Triclinic Zn4AsP7 from first principles

Zn4AsP7 was built from ZnP2 (Pna21) by replacing 12.5% of the P by As in an ordered pattern.

Structure relaxed by r2SCAN in the program VASP. Also run on that structure: the hybrid HSE06 (VASP). Relaxed separately: PBEsol (VASP).

Computing times, on virtual CPUs of a shared Intel Xeon server
Method | k-points | One run
r2SCAN (VASP) | 3×5×5 | 3.2 min on 6 CPUs
PBEsol (VASP) | 3×5×5 | 3.5 min on 1 CPU
B1WC (VASP) | 2×3×3 | 2.6 min on 12 CPUs
HSE06 (VASP) | 2×3×3 | 4 min on 12 CPUs
One run is the wall time to compute the 12-atom cell from scratch, at fixed geometry with those k-points, plus any analysis of its bands, orbitals and charges, which differs between methods. Semilocal runs correct the energies, forces and stresses of HSE06 (VASP) for a coarse k-mesh, and a single run's time leaves them out.

The formation energy's elemental references include orthorhombic P. Optical values are for the mean permittivity over polarisations, from direct transitions, broadened by 0.1 eV or more, and lack excitons, local fields and phonons. They have a k-mesh of their own (4×8×8), which can leave them a few per cent off. For HSE06 they come from the transitions of r2SCAN, all moved by the difference between the direct gaps, which can jump by a few tenths of an eV where that gap changes its k-point or its bands. The onset of absorption is not the band gap. In tests on known crystals, it was typically 23% too low in PBEsol and 8% too low in r2SCAN, but 9% too high with the hybrid HSE06. In tests on transparent crystals, the index at 589 nm was typically 11% too high in PBEsol and 6% too high in r2SCAN, and 3 or 4% off with the hybrid HSE06. The HSE06 k-mesh is coarse, which can put its gap about 0.05 eV off.

The crystal is triclinic (P1). Its primitive cell in POSCAR format:
Zn4AsP7
1.0
9.2588 -0.0047 0.0022
-0.0026 5.1429 -0.0014
0.0012 -0.0014 5.0449
As P Zn
1 7 4
Direct
0.0035 0.25 0.8449
0.9964 0.7453 0.3437
0.4966 0.7606 0.3437
0.5035 0.2403 0.8433
0.1347 0.5773 0.6579
0.8643 0.4383 0.1747
0.3702 0.0698 0.1654
0.6301 0.9297 0.6642
0.1545 0.8896 0.0048
0.8464 0.0962 0.4913
0.3531 0.4039 0.4982
0.6467 0.599 0.9998

Its r2SCAN energy of mixing from ZnP2 and ZnAs2 in the Pna21 structure is +11 meV/atom.

Property | r2SCAN | HSE06 | PBEsol
Band gap (eV) | 1.50 | 2.00 | 1.18
Formation energy (eV/atom) | −0.304 | n/a | −0.212
Volume per atom (Å³) | 20.02 | n/a | 19.78
Onset of strong absorption (10 per μm), in eV | 2.47 | 2.92 | 2.11
Reflectance at 589 nm (%) | 32.8 | 28.2 | 38.1
Refractive index at 589 nm | 3.68 | 3.26 | 4.17

In r2SCAN the gap is indirect; the valence edge is mainly P p and As p.